Magnetic moments of Lu6Mn15Fe8 (Fm-3m)

The starting structure is that of Tm6Mn23 (Fm-3m), with the Mn on one of its sites replaced by Fe, and Tm replaced by Lu.

VASP relaxed the atoms and the lattice in PBE, with PBE PAW potentials (Mn_pv, Fe_pv, Lu_3), a 520 eV cutoff, Gaussian smearing of 0.1 eV and 4×4×4 k-points along the computed cell's own vectors. The spins are collinear and spin–orbit coupling is left out, so no moment has an orbital part. An atom's moment is the part within a sphere round it, so the atoms' moments needn't add up to the cell's. In a test, such moments on V to Ni lay typically 0.2 to 0.4 μB from measured ordered moments.

Computing times, on virtual CPUs of a shared server
Method | k-points | Work | Runs | Total CPU time
PBE (VASP) | 4×4×4 | 1 cell of 29 atoms, relaxed | 2 | 14 h
A total includes any relaxation, mostly from another method's geometry, and further runs for band edges, spin states, other properties or references, whose cells and meshes can differ.

The PBE formation energy is against the pure elements, each relaxed by the same method, and has no fitted corrections. In a test on known compounds, such values lay typically 0.05 eV per atom from measured enthalpies, and over 0.18 in one case of ten. It doesn't show whether the crystal is stable against other compounds.

Net spin moment of the 29-atom cell: PBE gives 1.37 μB
Formation energy: PBE gives −0.061 eV/atom
Volume: PBE gives 14.02 Å³ per atom

In PBE the state given has antiparallel spins that don't cancel, and no gap or one of under 0.1 eV. Its spins started with sizes of 4 μB on Mn and 3 μB on Fe. The crystal was relaxed from a start with parallel spins. No other order was tried, so the true one is left open. The relaxation kept the symmetry of the atoms and their starting spins. Any distortions of under 0.02 Å were then averaged out.

The crystal is cubic, Fm-3m (No. 225), with a = 11.761 Å. These and the sites are of the conventional cell, and the computed one has 29 atoms.

Element | Site | Position | Spin moment in PBE (μB)
Mn | 4a | 0, 0, 0 | −2.24
Mn | 24d | 0, 1/4, 1/4 | −1.99
Mn | 32f | 0.1227, 0.1227, 0.1227 | 1.90
Fe | 32f | 0.1789, 0.1789, 0.3211 | −0.07
Lu | 24e | 0, 0, 0.2963 | 0.10